Relaxed structures: SrCdF4

Hydrostatic pressure was applied to SrCdF4. The atoms and the lattice relaxed at each pressure.

SrCdF4 (R-3m), relaxed in PBE (SIESTA):
{"group": "R-3m", "cell": {"a": 4.028, "c": 19.527}, "sites": [["Cd", "3b", 0, 0, 0.5], ["F", "6c", 0, 0, 0.1296], ["F", "6c", 0, 0, 0.3793], ["Sr", "3a", 0, 0, 0]]}

SrCdF4 (R-3m), at 4 GPa, relaxed in PBEsol (VASP):
{"group": "R-3m", "cell": {"a": 3.902, "c": 19.007}, "sites": [["Cd", "3b", 0, 0, 0.5], ["F", "6c", 0, 0, 0.1296], ["F", "6c", 0, 0, 0.3795], ["Sr", "3a", 0, 0, 0]]}

SrCdF4 (R-3m), at 4 GPa, relaxed in PBE (SIESTA):
{"group": "R-3m", "cell": {"a": 3.964, "c": 19.277}, "sites": [["Cd", "3b", 0, 0, 0.5], ["F", "6c", 0, 0, 0.1295], ["F", "6c", 0, 0, 0.3794], ["Sr", "3a", 0, 0, 0]]}

SrCdF4 (R-3m), at 8 GPa, relaxed in PBEsol (VASP):
{"group": "R-3m", "cell": {"a": 3.856, "c": 18.808}, "sites": [["Cd", "3b", 0, 0, 0.5], ["F", "6c", 0, 0, 0.1296], ["F", "6c", 0, 0, 0.3795], ["Sr", "3a", 0, 0, 0]]}

SrCdF4 (R-3m), at 8 GPa, relaxed in PBE (SIESTA):
{"group": "R-3m", "cell": {"a": 3.916, "c": 19.048}, "sites": [["Cd", "3b", 0, 0, 0.5], ["F", "6c", 0, 0, 0.1295], ["F", "6c", 0, 0, 0.3792], ["Sr", "3a", 0, 0, 0]]}

SrCdF4 (R-3m), at 12 GPa, relaxed in PBEsol (VASP):
{"group": "R-3m", "cell": {"a": 3.817, "c": 18.635}, "sites": [["Cd", "3b", 0, 0, 0.5], ["F", "6c", 0, 0, 0.1295], ["F", "6c", 0, 0, 0.3795], ["Sr", "3a", 0, 0, 0]]}

SrCdF4 (R-3m), at 12 GPa, relaxed in PBE (SIESTA):
{"group": "R-3m", "cell": {"a": 3.873, "c": 18.858}, "sites": [["Cd", "3b", 0, 0, 0.5], ["F", "6c", 0, 0, 0.1295], ["F", "6c", 0, 0, 0.3792], ["Sr", "3a", 0, 0, 0]]}
